Relaxed structures: Ta2NbWO8

Biaxial strain was applied to Ta2NbWO8 in the (001) plane. Positive strain is tensile. Indices refer to the conventional cell of the ordered crystal (Imm2). On the tetragonal axes of the simpler crystal in which Nb and W aren't told apart, (001) is of the type {001}. The atoms and the rest of the lattice relaxed, so that the only stress is the imposed one.

Ta2NbWO8 (Imm2), -1.6% biaxial strain in the (001) plane, relaxed in PBEsol:
{"group": "Imm2", "cell": {"a": 6.842, "b": 6.845, "c": 5.858}, "sites": [["Nb", "2b", 0, 0.5, 0.7772], ["O", "4c", 0.2067, 0.5, 0.4942], ["O", "4c", 0.2209, 0.5, 0.9961], ["O", "4d", 0, 0.2021, 0.2507], ["O", "4d", 0, 0.2178, 0.7406], ["Ta", "2a", 0, 0, 0.9855], ["Ta", "2b", 0, 0.5, 0.2465], ["W", "2a", 0, 0, 0.5276]]}

Ta2NbWO8 (Imm2), -0.8% biaxial strain in the (001) plane, relaxed in PBEsol:
{"group": "Imm2", "cell": {"a": 6.897, "b": 6.9, "c": 5.773}, "sites": [["Nb", "2b", 0, 0.5, 0.7688], ["O", "4c", 0.2104, 0.5, 0.4947], ["O", "4c", 0.2179, 0.5, 0.0027], ["O", "4d", 0, 0.2039, 0.2509], ["O", "4d", 0, 0.2182, 0.7385], ["Ta", "2a", 0, 0, 0.9835], ["Ta", "2b", 0, 0.5, 0.2518], ["W", "2a", 0, 0, 0.5222]]}

Ta2NbWO8 (Imm2), +0.8% biaxial strain in the (001) plane, relaxed in PBEsol:
{"group": "Imm2", "cell": {"a": 7.009, "b": 7.012, "c": 5.665}, "sites": [["Nb", "2b", 0, 0.5, 0.7607], ["O", "4c", 0.2137, 0.5, 0.4955], ["O", "4c", 0.218, 0.5, 0.0065], ["O", "4d", 0, 0.2067, 0.2513], ["O", "4d", 0, 0.2182, 0.7393], ["Ta", "2a", 0, 0, 0.9839], ["Ta", "2b", 0, 0.5, 0.2534], ["W", "2a", 0, 0, 0.5167]]}

Ta2NbWO8 (Imm2), +1.6% biaxial strain in the (001) plane, relaxed in PBEsol (doubtful):
{"group": "Imm2", "cell": {"a": 7.064, "b": 7.067, "c": 5.623}, "sites": [["Nb", "2b", 0, 0.5, 0.7583], ["O", "4c", 0.2145, 0.5, 0.4953], ["O", "4c", 0.2188, 0.5, 0.0059], ["O", "4d", 0, 0.2079, 0.2518], ["O", "4d", 0, 0.218, 0.7407], ["Ta", "2a", 0, 0, 0.9856], ["Ta", "2b", 0, 0.5, 0.2532], ["W", "2a", 0, 0, 0.5155]]}

Ta2NbWO8 (Imm2), +1.6% biaxial strain in the (001) plane, other dimensions held, relaxed in PBEsol (doubtful: the cells may differ in a second way, such as a distortion that only some of them made, so their differences needn't come from the stated change):
{"group": "Imm2", "cell": {"a": 7.064, "b": 7.067, "c": 5.713}, "sites": [["Nb", "2b", 0, 0.5, 0.7487], ["O", "4c", 0.213, 0.5, 0.4967], ["O", "4c", 0.2177, 0.5, 0.001], ["O", "4d", 0, 0.2041, 0.7478], ["O", "4d", 0, 0.2182, 0.2578], ["Ta", "2a", 0, 0, 0.0171], ["Ta", "2b", 0, 0.5, 0.2421], ["W", "2a", 0, 0, 0.4856]]}
